Crystal record: Co4P4Te3Se (Pc)

Co4P4Te3Se was built from CoPSe (Pbca) by replacing 75% of the Se by Te in an ordered pattern.

How was it computed?
We optimised the atoms and lattice with plane-wave HSE06 in our DFT code, keeping the symmetry. We then ran G0W0@PBEsol (VASP) on the result.

Computing times, on virtual CPUs of a shared AMD EPYC server
Method | k-points | One run
HSE06 (our DFT code) | 3×3×2 | 80 s on 4 CPUs
r2SCAN (our DFT code) | 4×4×2 | 80 s on 2 CPUs
HSEsol (our DFT code) | 3×3×2 | 2.8 min on 2 CPUs
G0W0@PBEsol (VASP) | 3×3×1 | not given
evGW@r2SCAN (VASP) | 2×2×1 | not given
One run is the wall time to compute the 24-atom cell from scratch, at fixed geometry with those k-points, plus any analysis of its bands, orbitals and charges, which differs between methods. Semilocal runs correct the energies, forces and stresses of HSE06 (our DFT code) and HSEsol (our DFT code) for a coarse k-mesh, and a single run's time leaves them out.

The G0W0@PBEsol k-mesh misses a band edge, which was reached by a step of 0.24 eV along the r2SCAN bands. The properties listed below are for a state with no moment on Co. Spin-orbit coupling is left out of the properties listed below, though the crystal holds Te. The formation energy's elemental references include orthorhombic P. The HSE06 k-mesh is coarse, which can put its gap about 0.05 eV off.

Where are the atoms?
data_Co4P4Te3Se
_symmetry_space_group_name_H-M 'Pc'
_symmetry_Int_Tables_number 7
_cell_length_a 5.75
_cell_length_b 5.857
_cell_length_c 11.534
_cell_angle_alpha 90
_cell_angle_beta 90.2
_cell_angle_gamma 90
loop_
_atom_site_label
_atom_site_fract_x
_atom_site_fract_y
_atom_site_fract_z
P1 0.8682 0.0742 0.5614
P2 0.1331 0.4247 0.4384
P3 0.6237 0.4313 0.0643
P4 0.3666 0.0754 0.9381
Co1 0.9864 0.5782 0.1165
Co2 0.0199 0.076 0.3846
Co3 0.5176 0.0721 0.1159
Co4 0.4796 0.5761 0.3834
Te1 0.8829 0.6867 0.3241
Te2 0.12 0.1849 0.1761
Te3 0.6187 0.1852 0.3245
Se1 0.3834 0.6816 0.1728

What does the calculation predict?
Property | HSE06 | G0W0@PBEsol
Band gap (eV) | 1.05 | 0.71
Formation energy (eV/atom) | −0.349 | n/a
Volume per atom (Å³) | 16.19 | n/a
Bulk modulus (GPa) | 123 | n/a

In HSE06 the gap is indirect. evGW@r2SCAN tends to overestimate gaps. The self-consistent evGW@r2SCAN in the program VASP gives a band gap of 1.12 eV. SOGGA typically makes a semiconductor's gap 1.2 eV too narrow. SOGGA in the program VASP disagrees on the band gap, giving 0.20 eV. PBEsol in our DFT code disagrees on the band gap, giving 0.24 eV.

What is known of its stability?
At 0 K, PBEsol in our DFT code finds no imaginary vibration at the zone centre. Its HSE06 energy of mixing from CoPSe and CoPTe in the Pbca structure is +19 meV/atom.